Triclinic In2Ga4ScAlS12 from first principles

This crystal was derived from InGa2AlO6 (Cm; itself made from Ga2O3 by substitution) by replacing 50% of the Al by Sc in an ordered pattern, then replacing O by S.

How was it computed?
PBEsol: plane-wave DFT, gave the structure
HSEsol: hybrid DFT, at the PBEsol geometry

Computing times, on virtual CPUs of a shared Intel Xeon (Granite Rapids) server
Method | k-points | One run
PBEsol | 3×3×3 | 4.6 min on 1 CPU
r2SCAN | 3×3×3 | 2 min on 1 CPU
HSEsol | 2×2×2 | 7.1 min on 2 CPUs
One run is the wall time to compute the 20-atom cell from scratch, at fixed geometry with those k-points, plus any analysis of its bands, orbitals and charges, which differs between methods.

The formation energy's elemental references include the S8 molecule.

Where are the atoms?
The crystal is triclinic (P1). Its primitive cell in POSCAR format:
In2Ga4ScAlS12
1.0
-0.0029 -7.415 -0.0005
7.859 -1.8512 0.0404
-1.7358 -3.708 6.9539
S Sc Al Ga In
12 1 1 4 2
Direct
0.6506 0.0097 0.2039
0.1429 0.0219 0.198
0.398 0.9987 0.7068
0.8901 0.9997 0.7161
0.6366 0.3429 0.5715
0.1202 0.3414 0.5718
0.35 0.6627 0.4656
0.8615 0.6441 0.457
0.1501 0.6248 0.8905
0.6418 0.6311 0.897
0.8714 0.3563 0.1042
0.3447 0.3553 0.1064
0.5079 0.3284 0.3209
0.0015 0.3249 0.3324
0.4778 0.681 0.7059
0.9738 0.6803 0.7091
0.552 0.1751 0.8046
0.0564 0.1729 0.8034
0.4293 0.8303 0.2193
0.9434 0.8184 0.2156

What is known of its stability?
At 0 K, the machine-learned potential MACE-MPA-0 finds no imaginary vibration at the zone centre.

What does the calculation predict?
Band gap (eV): PBEsol gives 1.15, HSEsol gives 2.10
Formation energy (eV/atom): PBEsol gives −0.797
Volume per atom (Å³): PBEsol gives 20.29

In PBEsol the gap is nearly direct; the valence edge is mainly S p; the conduction edge is mainly Ga s, S p and S s. The machine-learned potential MACE-MPA-0 disagrees on the volume per atom, giving 21.91 Å³.